Computed properties of YScCd (I4mm)

This crystal was built from YScAg (I4mm) by replacing Ag by Cd.

How was it computed?
Our DFT code relaxed the cell in r2SCAN, with our DFT code's soft PAW datasets, plane waves to 500 eV, Gaussian smearing of 0.1 eV. A copy was also relaxed with the hybrid HSE06 (our DFT code).

Computing times, on virtual CPUs of a shared AMD EPYC server
Method | k-points | One run
r2SCAN (our DFT code) | 10×10×10 | 61 s on 1 CPU
LAK (VASP) | 10×10×10 | not given
OFR2 (VASP) | 10×10×10 | not given
HSE06 (our DFT code) | 8×8×8 | 63 s on 4 CPUs
HSEsol (our DFT code) | 8×8×8 | 83 s on 4 CPUs
One run is the wall time to compute the 3-atom cell from scratch, at fixed geometry with those k-points, plus any analysis of its bands, orbitals and charges, which differs between methods.

The plasma energy is the unscreened one, from the bands' slopes on the Fermi surface, which was sampled on a fine grid of its own, and not on the k-mesh. It is not the plasmon's energy, which is shifted by transitions between bands. Among metals that have been measured, Drude fits to optical data mostly come within 10% of such values for simple and noble metals. They are up to about 40% lower for transition metals and their compounds, and lower still for strongly correlated ones. The mean over directions is a root mean square. The product ρλ of resistivity and mean free path follows from the Fermi surface alone, which was sampled on a fine grid of its own, and not on the k-mesh. It assumes one mean free path λ for all electrons, and gives neither ρ nor λ by itself. The smaller it is, the less resistivity a thin film's or wire's surfaces add. As a guide to real films it is rough: among metals that have been measured, fits to resistivity against thickness match it for some, and are larger for most, at times tenfold. The mean over directions is a harmonic one. HSE06 tends to make a metal's bands too wide and its moments too large, so a GGA is often nearer to measurement.

Where are the atoms?
The crystal is tetragonal (I4mm). Its primitive cell in JSON:
{"lattice_angstrom": [[0.0, -3.52, 0.0], [-3.52, 0.0, 0.0], [1.76, -1.76, -6.2579]], "species": ["Sc", "Y", "Cd"], "fractional": [[0.3051, 0.6949, 0.3897], [0.9978, 0.0022, 0.0045], [0.6666, 0.3334, 0.6668]]}

What does the calculation predict?
Property | r2SCAN | HSE06
Formation energy (eV/atom) | −0.205 | −0.199
Volume per atom (Å³) | 25.85 | 26.10
Drude plasma energy (mean over directions), in eV | 2.90 | n/a
Resistivity times mean free path, ρλ (mean over directions), in 10⁻¹⁶ Ω m² | 14.6 | n/a

It has no band gap in r2SCAN, and the states at the Fermi level are mainly Sc d and Y d. It has none in HSE06 or HSEsol either.

What is known of its stability?
At 0 K, r2SCAN finds no imaginary vibration in a supercell of 192 atoms.